Relaxed structures: TaC

Films of TaC with (001) faces were cut to different thicknesses. Each has the bulk's composition, and bare surfaces. The in-plane lattice was held at the bulk's, and all atoms relaxed.

The (001) surface of TaC (Fm-3m), 4.4 Å film, relaxed in PBEsol (GPAW):
4
Lattice="3.1417 0 0 0 3.1417 0 0 0 15.2217" pbc="T T F"
C 0 0 6.473
Ta 1.571 1.571 6.604
Ta 0 0 8.618
C 1.571 1.571 8.748

The (001) surface of TaC (Fm-3m), 6.7 Å film, relaxed in PBEsol (GPAW):
6
Lattice="3.1417 0 0 0 3.1417 0 0 0 17.4433" pbc="T T F"
C 0 0 6.409
Ta 1.571 1.571 6.647
Ta 0 0 8.722
C 1.571 1.571 8.722
Ta 1.571 1.571 10.796
C 0 0 11.034

The (001) surface of TaC (Fm-3m), 8.9 Å film, relaxed in PBEsol (GPAW):
8
Lattice="3.1417 0 0 0 3.1417 0 0 0 19.665" pbc="T T F"
C 0 0 6.446
Ta 1.571 1.571 6.635
C 1.571 1.571 8.674
Ta 0 0 8.794
Ta 1.571 1.571 10.871
C 0 0 10.991
Ta 0 0 13.03
C 1.571 1.571 13.219

The (001) surface of TaC (Fm-3m), 11.1 Å film, relaxed in PBEsol (GPAW):
10
Lattice="3.1417 0 0 0 3.1417 0 0 0 21.8867" pbc="T T F"
C 0 0 6.423
Ta 1.571 1.571 6.622
Ta 0 0 8.724
C 1.571 1.571 8.72
C 0 0 10.943
Ta 1.571 1.571 10.943
Ta 0 0 13.163
C 1.571 1.571 13.167
Ta 1.571 1.571 15.264
C 0 0 15.464
